Relaxed structures: C26H26Br2N2S3

In C26H26Br2N2S3, every S atom was replaced by O, Se or Te. Each began in the structure of C26H26Br2N2S3, and the atoms and the lattice relaxed within its symmetry.

C26H26Br2N2S3 (P-1), relaxed in rVV10:
{"group": "P-1", "cell": {"a": 8.482, "b": 12.879, "c": 13.092, "alpha": 112.43, "beta": 103.47, "gamma": 97.65}, "sites": [["Br", "2i", 0.1009, 0.7595, 0.0229], ["Br", "2i", 0.1297, 0.6369, 0.4981], ["C", "2i", 0.0122, 0.3362, 0.6195], ["C", "2i", 0.0747, 0.2322, 0.092], ["C", "2i", 0.0766, 0.1558, 0.4833], ["C", "2i", 0.096, 0.2489, 0.6013], ["C", "2i", 0.1622, 0.0595, 0.9586], ["C", "2i", 0.1722, 0.9825, 0.3619], ["C", "2i", 0.1729, 0.1537, 0.0737], ["C", "2i", 0.1926, 0.3512, 0.8067], ["C", "2i", 0.1983, 0.2591, 0.7091], ["C", "2i", 0.2015, 0.0801, 0.4824], ["C", "2i", 0.2759, 0.2627, 0.2787], ["C", "2i", 0.2779, 0.8959, 0.3664], ["C", "2i", 0.2832, 0.4736, 0.0205], ["C", "2i", 0.2874, 0.1731, 0.1816], ["C", "2i", 0.2878, 0.3831, 0.9244], ["C", "2i", 0.296, 0.9842, 0.7979], ["C", "2i", 0.3168, 0.0773, 0.9189], ["C", "2i", 0.3579, 0.6006, 0.2291], ["C", "2i", 0.3597, 0.3875, 0.4914], ["C", "2i", 0.3741, 0.2995, 0.3974], ["C", "2i", 0.3781, 0.5055, 0.1392], ["C", "2i", 0.4241, 0.5193, 0.7008], ["C", "2i", 0.4365, 0.0118, 0.75], ["C", "2i", 0.4394, 0.6359, 0.3476], ["C", "2i", 0.4503, 0.4216, 0.6118], ["C", "2i", 0.4941, 0.4452, 0.1765], ["H", "2i", 0.0389, 0.9357, 0.3242], ["H", "2i", 0.0503, 0.0529, 0.8916], ["H", "2i", 0.0515, 0.9002, 0.5518], ["H", "2i", 0.0848, 0.1955, 0.4231], ["H", "2i", 0.1445, 0.9757, 0.9642], ["H", "2i", 0.1749, 0.9763, 0.7383], ["H", "2i", 0.1935, 0.0414, 0.5436], ["H", "2i", 0.199, 0.0201, 0.3031], ["H", "2i", 0.1991, 0.5288, 0.0094], ["H", "2i", 0.2426, 0.8515, 0.4178], ["H", "2i", 0.26, 0.8292, 0.279], ["H", "2i", 0.2693, 0.4374, 0.4769], ["H", "2i", 0.2716, 0.649, 0.205], ["H", "2i", 0.2792, 0.2018, 0.7166], ["H", "2i", 0.2889, 0.899, 0.8001], ["H", "2i", 0.3302, 0.1347, 0.5151], ["H", "2i", 0.34, 0.1635, 0.9193], ["H", "2i", 0.3732, 0.3294, 0.9354], ["H", "2i", 0.3776, 0.1215, 0.1884], ["H", "2i", 0.4119, 0.9391, 0.4059], ["H", "2i", 0.4146, 0.7115, 0.41], ["H", "2i", 0.4253, 0.9413, 0.6659], ["H", "2i", 0.429, 0.0781, 0.9824], ["H", "2i", 0.435, 0.0911, 0.737], ["H", "2i", 0.4394, 0.9729, 0.1895], ["H", "2i", 0.4666, 0.2499, 0.4088], ["N", "2i", 0.3221, 0.5863, 0.6809], ["N", "2i", 0.4608, 0.646, 0.8933], ["S", "2i", 0.0542, 0.428, 0.7652], ["S", "2i", 0.1175, 0.3272, 0.2372], ["S", "2i", 0.3291, 0.6822, 0.8082]]}

C26H26Br2N2O3 (P-1), relaxed in rVV10:
{"group": "P-1", "cell": {"a": 8.445, "b": 12.782, "c": 12.885, "alpha": 107.21, "beta": 108.53, "gamma": 99.78}, "sites": [["Br", "2i", 0.1026, 0.7424, 0.9575], ["Br", "2i", 0.1173, 0.6393, 0.506], ["C", "2i", 0.0286, 0.3117, 0.6012], ["C", "2i", 0.0819, 0.1422, 0.4625], ["C", "2i", 0.1046, 0.2354, 0.1306], ["C", "2i", 0.1081, 0.2265, 0.5804], ["C", "2i", 0.1738, 0.9791, 0.349], ["C", "2i", 0.1747, 0.091, 0.9747], ["C", "2i", 0.1925, 0.3223, 0.7779], ["C", "2i", 0.2041, 0.168, 0.0966], ["C", "2i", 0.2112, 0.0709, 0.4688], ["C", "2i", 0.2145, 0.2349, 0.6949], ["C", "2i", 0.2438, 0.4503, 0.9824], ["C", "2i", 0.2718, 0.3653, 0.903], ["C", "2i", 0.2788, 0.8934, 0.3591], ["C", "2i", 0.2931, 0.5711, 0.1872], ["C", "2i", 0.3136, 0.0143, 0.8292], ["C", "2i", 0.3191, 0.2615, 0.2964], ["C", "2i", 0.3355, 0.49, 0.1084], ["C", "2i", 0.3428, 0.1864, 0.2047], ["C", "2i", 0.3442, 0.0943, 0.9532], ["C", "2i", 0.3782, 0.6124, 0.3114], ["C", "2i", 0.3877, 0.3838, 0.5042], ["C", "2i", 0.4179, 0.3056, 0.4203], ["C", "2i", 0.438, 0.5075, 0.7076], ["C", "2i", 0.472, 0.0409, 0.7976], ["C", "2i", 0.4775, 0.4511, 0.1657], ["C", "2i", 0.485, 0.424, 0.6299], ["H", "2i", 0.0339, 0.9317, 0.3074], ["H", "2i", 0.0521, 0.9163, 0.5779], ["H", "2i", 0.0835, 0.1147, 0.9092], ["H", "2i", 0.0881, 0.1872, 0.4024], ["H", "2i", 0.1096, 0.002, 0.9592], ["H", "2i", 0.1467, 0.4924, 0.9508], ["H", "2i", 0.1867, 0.6043, 0.1501], ["H", "2i", 0.1996, 0.0204, 0.2897], ["H", "2i", 0.1997, 0.0228, 0.7645], ["H", "2i", 0.2059, 0.0285, 0.5313], ["H", "2i", 0.2462, 0.827, 0.2723], ["H", "2i", 0.2506, 0.8505, 0.4165], ["H", "2i", 0.2784, 0.9242, 0.8211], ["H", "2i", 0.2798, 0.4191, 0.4756], ["H", "2i", 0.3007, 0.1835, 0.7155], ["H", "2i", 0.334, 0.6762, 0.3629], ["H", "2i", 0.3454, 0.1281, 0.5056], ["H", "2i", 0.369, 0.3243, 0.936], ["H", "2i", 0.4091, 0.1827, 0.9679], ["H", "2i", 0.41, 0.9649, 0.1391], ["H", "2i", 0.42, 0.9356, 0.3969], ["H", "2i", 0.4366, 0.0721, 0.0195], ["H", "2i", 0.45, 0.9828, 0.7088], ["H", "2i", 0.4516, 0.1507, 0.2148], ["H", "2i", 0.4728, 0.7292, 0.5545], ["H", "2i", 0.4972, 0.8711, 0.2004], ["N", "2i", 0.3138, 0.5571, 0.6785], ["N", "2i", 0.4467, 0.6224, 0.8808], ["O", "2i", 0.0746, 0.3705, 0.7193], ["O", "2i", 0.1696, 0.2931, 0.2506], ["O", "2i", 0.3184, 0.6279, 0.7849]]}

C26H26Br2N2Se3 (P-1), relaxed in rVV10:
{"group": "P-1", "cell": {"a": 8.725, "b": 12.884, "c": 13.019, "alpha": 113.75, "beta": 101.18, "gamma": 97.75}, "sites": [["Br", "2i", 0.0904, 0.7724, 0.0367], ["Br", "2i", 0.129, 0.6371, 0.491], ["C", "2i", 0.009, 0.3408, 0.6268], ["C", "2i", 0.0721, 0.2231, 0.0811], ["C", "2i", 0.0791, 0.1608, 0.4879], ["C", "2i", 0.0953, 0.2559, 0.6076], ["C", "2i", 0.1639, 0.0494, 0.9484], ["C", "2i", 0.1689, 0.1452, 0.0647], ["C", "2i", 0.171, 0.9821, 0.3638], ["C", "2i", 0.1941, 0.0804, 0.4855], ["C", "2i", 0.1971, 0.3563, 0.8165], ["C", "2i", 0.1977, 0.2663, 0.7127], ["C", "2i", 0.272, 0.8946, 0.3675], ["C", "2i", 0.2724, 0.2551, 0.2736], ["C", "2i", 0.2776, 0.1646, 0.1717], ["C", "2i", 0.2907, 0.9814, 0.7794], ["C", "2i", 0.2947, 0.3857, 0.9302], ["C", "2i", 0.296, 0.4772, 0.0312], ["C", "2i", 0.3096, 0.0726, 0.9038], ["C", "2i", 0.3576, 0.3828, 0.4865], ["C", "2i", 0.3689, 0.2915, 0.39], ["C", "2i", 0.3751, 0.6067, 0.24], ["C", "2i", 0.39, 0.5082, 0.1475], ["C", "2i", 0.4206, 0.5205, 0.6978], ["C", "2i", 0.4297, 0.0069, 0.7307], ["C", "2i", 0.4436, 0.4183, 0.6062], ["C", "2i", 0.4542, 0.6422, 0.3577], ["C", "2i", 0.4989, 0.4435, 0.1789], ["H", "2i", 0.043, 0.9357, 0.3254], ["H", "2i", 0.0458, 0.8921, 0.5478], ["H", "2i", 0.0531, 0.0368, 0.8832], ["H", "2i", 0.0954, 0.2001, 0.4286], ["H", "2i", 0.1572, 0.9667, 0.9558], ["H", "2i", 0.1765, 0.9775, 0.7227], ["H", "2i", 0.1769, 0.0415, 0.5452], ["H", "2i", 0.202, 0.0198, 0.3058], ["H", "2i", 0.2162, 0.5349, 0.026], ["H", "2i", 0.2324, 0.8489, 0.4166], ["H", "2i", 0.2612, 0.8281, 0.2792], ["H", "2i", 0.273, 0.4352, 0.4748], ["H", "2i", 0.2778, 0.2084, 0.713], ["H", "2i", 0.2793, 0.8941, 0.7768], ["H", "2i", 0.2949, 0.6577, 0.2193], ["H", "2i", 0.3198, 0.132, 0.5196], ["H", "2i", 0.3251, 0.1599, 0.9066], ["H", "2i", 0.3627, 0.1101, 0.1729], ["H", "2i", 0.3771, 0.33, 0.9342], ["H", "2i", 0.4002, 0.9381, 0.409], ["H", "2i", 0.4177, 0.9373, 0.6436], ["H", "2i", 0.4206, 0.075, 0.9633], ["H", "2i", 0.4336, 0.7205, 0.4228], ["H", "2i", 0.4343, 0.0891, 0.7229], ["H", "2i", 0.4531, 0.9834, 0.2121], ["H", "2i", 0.4559, 0.2396, 0.398], ["N", "2i", 0.3251, 0.5865, 0.6761], ["N", "2i", 0.4681, 0.65, 0.8988], ["Se", "2i", 0.0458, 0.4425, 0.787], ["Se", "2i", 0.108, 0.3307, 0.2396], ["Se", "2i", 0.3295, 0.7001, 0.8167]]}

C26H26Br2N2Te3 (P-1), relaxed in rVV10:
{"group": "P-1", "cell": {"a": 9.128, "b": 12.806, "c": 13.024, "alpha": 115.32, "beta": 98.69, "gamma": 98.18}, "sites": [["Br", "2i", 0.0636, 0.7876, 0.0459], ["Br", "2i", 0.1325, 0.6487, 0.4831], ["C", "2i", 0.0034, 0.3389, 0.6357], ["C", "2i", 0.0785, 0.2139, 0.0785], ["C", "2i", 0.0805, 0.1617, 0.4905], ["C", "2i", 0.0932, 0.2575, 0.6129], ["C", "2i", 0.1657, 0.9796, 0.3573], ["C", "2i", 0.1713, 0.0362, 0.9475], ["C", "2i", 0.1719, 0.1359, 0.0643], ["C", "2i", 0.1882, 0.0785, 0.4816], ["C", "2i", 0.1969, 0.2684, 0.7133], ["C", "2i", 0.2033, 0.3557, 0.8237], ["C", "2i", 0.2665, 0.8925, 0.3528], ["C", "2i", 0.2706, 0.9845, 0.7632], ["C", "2i", 0.2726, 0.1557, 0.1704], ["C", "2i", 0.2729, 0.2481, 0.2766], ["C", "2i", 0.3042, 0.3803, 0.9303], ["C", "2i", 0.3072, 0.059, 0.8963], ["C", "2i", 0.3146, 0.4749, 0.0357], ["C", "2i", 0.3596, 0.3799, 0.4888], ["C", "2i", 0.3664, 0.2839, 0.3898], ["C", "2i", 0.3936, 0.6096, 0.2439], ["C", "2i", 0.4042, 0.5061, 0.1496], ["C", "2i", 0.4056, 0.0006, 0.7107], ["C", "2i", 0.4199, 0.5255, 0.7005], ["C", "2i", 0.4398, 0.4174, 0.6072], ["C", "2i", 0.4678, 0.6465, 0.3603], ["C", "2i", 0.4975, 0.5637, 0.8239], ["H", "2i", 0.0381, 0.8912, 0.5447], ["H", "2i", 0.0454, 0.9305, 0.3227], ["H", "2i", 0.065, 0.0196, 0.8846], ["H", "2i", 0.0979, 0.2028, 0.433], ["H", "2i", 0.1685, 0.9543, 0.9564], ["H", "2i", 0.1716, 0.0384, 0.5401], ["H", "2i", 0.1742, 0.01, 0.7252], ["H", "2i", 0.1899, 0.019, 0.2995], ["H", "2i", 0.229, 0.8896, 0.7383], ["H", "2i", 0.2315, 0.8423, 0.399], ["H", "2i", 0.2441, 0.5378, 0.0363], ["H", "2i", 0.2596, 0.8277, 0.2622], ["H", "2i", 0.2756, 0.2099, 0.7029], ["H", "2i", 0.2831, 0.4357, 0.4803], ["H", "2i", 0.3074, 0.1301, 0.5135], ["H", "2i", 0.3219, 0.6637, 0.2257], ["H", "2i", 0.3391, 0.1537, 0.9192], ["H", "2i", 0.3503, 0.0971, 0.1662], ["H", "2i", 0.3773, 0.9451, 0.6153], ["H", "2i", 0.3785, 0.3196, 0.9257], ["H", "2i", 0.3867, 0.9394, 0.3934], ["H", "2i", 0.4083, 0.0397, 0.9371], ["H", "2i", 0.4422, 0.0937, 0.7286], ["H", "2i", 0.4465, 0.2289, 0.394], ["H", "2i", 0.4515, 0.7285, 0.4275], ["H", "2i", 0.4955, 0.0226, 0.2517], ["N", "2i", 0.3317, 0.5909, 0.6772], ["N", "2i", 0.4755, 0.6617, 0.9077], ["Te", "2i", 0.0353, 0.4518, 0.8153], ["Te", "2i", 0.1022, 0.3376, 0.2533], ["Te", "2i", 0.3339, 0.7271, 0.8305]]}

C26H26Br2N2Te3 (P-1), relaxed in HSE06+D3(BJ):
{"group": "P-1", "cell": {"a": 9.111, "b": 12.926, "c": 13.033, "alpha": 115.94, "beta": 98.84, "gamma": 97.96}, "sites": [["Br", "2i", 0.0658, 0.7877, 0.0436], ["Br", "2i", 0.1247, 0.6517, 0.4794], ["C", "2i", 0.01, 0.3383, 0.638], ["C", "2i", 0.0759, 0.2157, 0.0788], ["C", "2i", 0.0857, 0.1617, 0.4938], ["C", "2i", 0.0981, 0.2574, 0.6157], ["C", "2i", 0.1675, 0.0393, 0.9481], ["C", "2i", 0.1687, 0.1388, 0.0645], ["C", "2i", 0.1709, 0.982, 0.3614], ["C", "2i", 0.1925, 0.08, 0.4854], ["C", "2i", 0.2006, 0.2695, 0.7168], ["C", "2i", 0.2054, 0.3571, 0.8259], ["C", "2i", 0.2687, 0.2522, 0.2757], ["C", "2i", 0.2692, 0.8952, 0.3565], ["C", "2i", 0.2697, 0.1601, 0.1707], ["C", "2i", 0.2697, 0.9833, 0.7667], ["C", "2i", 0.3036, 0.0602, 0.8986], ["C", "2i", 0.3049, 0.3817, 0.9335], ["C", "2i", 0.3134, 0.4744, 0.0383], ["C", "2i", 0.3562, 0.3815, 0.4882], ["C", "2i", 0.3626, 0.2875, 0.3891], ["C", "2i", 0.3918, 0.6062, 0.2467], ["C", "2i", 0.4034, 0.5054, 0.1521], ["C", "2i", 0.4052, 0.9975, 0.7159], ["C", "2i", 0.419, 0.5248, 0.7002], ["C", "2i", 0.4387, 0.4184, 0.6061], ["C", "2i", 0.4676, 0.6432, 0.3631], ["C", "2i", 0.4974, 0.5629, 0.8228], ["H", "2i", 0.0323, 0.8903, 0.5416], ["H", "2i", 0.051, 0.9342, 0.3256], ["H", "2i", 0.0626, 0.0236, 0.8851], ["H", "2i", 0.1035, 0.2017, 0.4369], ["H", "2i", 0.1626, 0.9584, 0.9564], ["H", "2i", 0.1742, 0.0064, 0.7261], ["H", "2i", 0.1754, 0.0407, 0.5431], ["H", "2i", 0.1967, 0.0208, 0.3047], ["H", "2i", 0.2288, 0.8903, 0.7434], ["H", "2i", 0.2326, 0.8459, 0.4015], ["H", "2i", 0.2419, 0.5358, 0.0398], ["H", "2i", 0.2625, 0.8309, 0.2661], ["H", "2i", 0.2783, 0.2114, 0.7077], ["H", "2i", 0.2791, 0.4367, 0.4819], ["H", "2i", 0.311, 0.131, 0.5183], ["H", "2i", 0.318, 0.6588, 0.2302], ["H", "2i", 0.334, 0.1531, 0.9198], ["H", "2i", 0.3474, 0.1028, 0.1673], ["H", "2i", 0.3779, 0.9419, 0.6209], ["H", "2i", 0.3791, 0.322, 0.929], ["H", "2i", 0.389, 0.9405, 0.3979], ["H", "2i", 0.404, 0.0435, 0.9419], ["H", "2i", 0.4422, 0.2329, 0.3921], ["H", "2i", 0.4435, 0.0891, 0.7343], ["H", "2i", 0.4501, 0.7236, 0.4308], ["H", "2i", 0.4977, 0.026, 0.2459], ["N", "2i", 0.3313, 0.5895, 0.6794], ["N", "2i", 0.4746, 0.6594, 0.9055], ["Te", "2i", 0.0429, 0.4515, 0.8147], ["Te", "2i", 0.1019, 0.3388, 0.2512], ["Te", "2i", 0.335, 0.7218, 0.8304]]}
